Relaxed structures: AgPb2Br5

In AgPb2Br5, every Pb atom was replaced by Ca, Sr, Sn or Ba. Each began in the structure of AgPb2Br5, and the atoms and the lattice relaxed within its symmetry.

AgCa2Br5 (C2/c), unstable to distortion according to a learned potential, relaxed in PBEsol:
{"group": "C2/c", "cell": {"a": 16.053, "b": 6.989, "c": 7.607, "beta": 94.69}, "sites": [["Ag", "4c", 0.25, 0.25, 0], ["Br", "4e", 0, 0.0622, 0.25], ["Br", "8f", 0.0866, 0.3889, 0.9183], ["Br", "8f", 0.2182, 0.0879, 0.3261], ["Ca", "8f", 0.1012, 0.2307, 0.5719]]}

AgSr2Br5 (C2/c), relaxed in PBEsol (doubtful: two programs disagree under PBEsol):
{"group": "C2/c", "cell": {"a": 16.441, "b": 7.114, "c": 7.896, "beta": 96.52}, "sites": [["Ag", "4c", 0.25, 0.25, 0], ["Br", "4e", 0, 0.0693, 0.25], ["Br", "8f", 0.0871, 0.3773, 0.9284], ["Br", "8f", 0.2205, 0.0794, 0.3171], ["Sr", "8f", 0.1041, 0.2251, 0.5752]]}

AgSn2Br5 (C2/c), relaxed in PBEsol:
{"group": "C2/c", "cell": {"a": 16.218, "b": 6.908, "c": 7.962, "beta": 96.39}, "sites": [["Ag", "4c", 0.25, 0.25, 0], ["Br", "4e", 0, 0.0834, 0.25], ["Br", "8f", 0.0888, 0.3867, 0.9154], ["Br", "8f", 0.2221, 0.095, 0.3202], ["Sn", "8f", 0.1045, 0.2375, 0.5485]]}

AgBa2Br5 (C2/c), relaxed in PBEsol:
{"group": "C2/c", "cell": {"a": 16.922, "b": 7.263, "c": 8.217, "beta": 96.57}, "sites": [["Ag", "4c", 0.25, 0.25, 0], ["Ba", "8f", 0.1053, 0.2234, 0.5731], ["Br", "4e", 0, 0.0735, 0.25], ["Br", "8f", 0.0887, 0.3618, 0.9371], ["Br", "8f", 0.2232, 0.0667, 0.3118]]}

AgBa2Br5 (C2/c), held on the lattice of AgPb2Br5, relaxed in r2SCAN:
{"group": "C2/c", "cell": {"a": 16.695, "b": 7.164, "c": 8.015, "beta": 95.84}, "sites": [["Ag", "4c", 0.25, 0.25, 0], ["Ba", "8f", 0.1057, 0.2225, 0.5723], ["Br", "4e", 0, 0.0783, 0.25], ["Br", "8f", 0.0872, 0.3612, 0.9413], ["Br", "8f", 0.2232, 0.0736, 0.3056]]}

AgBa2Br5 (C2/c), held on the lattice of AgPb2Br5, relaxed in PBEsol:
{"group": "C2/c", "cell": {"a": 16.317, "b": 7.064, "c": 7.905, "beta": 96.04}, "sites": [["Ag", "4c", 0.25, 0.25, 0], ["Ba", "8f", 0.106, 0.2219, 0.5732], ["Br", "4e", 0, 0.0785, 0.25], ["Br", "8f", 0.0866, 0.3604, 0.9427], ["Br", "8f", 0.2234, 0.0728, 0.3046]]}
